SrSnSSe (Pmm2)

The starting structure is a calculated one from the Alexandria database (agm005208696).

The geometry is from HSE06 (VASP, 520 eV cutoff) under symmetry constraints. Single-point runs followed with MS2 (GPAW). Values from r2SCAN (VASP) and the machine-learned potential PET-MAD-S 1.6 follow a separate relaxation.

Computing times, on virtual CPUs of a shared Intel Xeon server
Method | k-points | One run
HSE06 (VASP) | 5×4×5 | not given
r2SCAN (VASP) | 7×5×7 | not given
MS2 (GPAW) | 7×5×7 | 2.6 min on 2 CPUs
LMBJ (VASP) | 7×5×7 | not given
B3LYP (VASP) | 4×3×4 | not given
PET-MAD-S 1.6 | n/a | under 1 s on 1 CPU
One run is the wall time to compute the 4-atom cell from scratch, at fixed geometry with those k-points, plus any analysis of its bands, orbitals and charges, which differs between methods. Semilocal runs correct the energies, forces and stresses of HSE06 (VASP) for a coarse k-mesh, and a single run's time leaves them out.

The formation energy's elemental references include the S8 molecule.

The crystal is orthorhombic (Pmm2). Its primitive cell in fractional coordinates:
a, b, c = 4.244, 6.024, 4.457 Å; α, β, γ = 90°, 90°, 90°
S 0 0.5 0.0751
Se 0.5 0 0.4902
Sr 0 0 0.9954
Sn 0.5 0.5 0.4558

Sr has 2 S at 3.03 and 4 Se at 3.06 to 3.09 Å; Sn has 4 S at 2.72 to 3.48 and 2 Se at 3.02 Å.

Property | Method and value
Band gap (eV) | HSE06 gives 0.66, r2SCAN gives 0.50, MS2 gives 0.40
Formation energy (eV/atom) | HSE06 gives −1.319, r2SCAN gives −1.409, PET-MAD-S 1.6 gives −1.433
Volume per atom (Å³) | HSE06 gives 28.49, r2SCAN gives 28.55, PET-MAD-S 1.6 gives 28.51
Harmonic-mean electron mass (m_e) | r2SCAN gives 0.313
Highest TO phonon at Γ (cm⁻¹) | PET-MAD-S 1.6 gives 208

The hybrid B3LYP in the program VASP disagrees on the band gap, giving 1.26 eV.

At 0 K, PBEsol in the program Quantum ESPRESSO finds no imaginary vibration at the zone centre, though r2SCAN finds it unstable, with imaginary vibration at the zone centre (down to 64i cm⁻¹).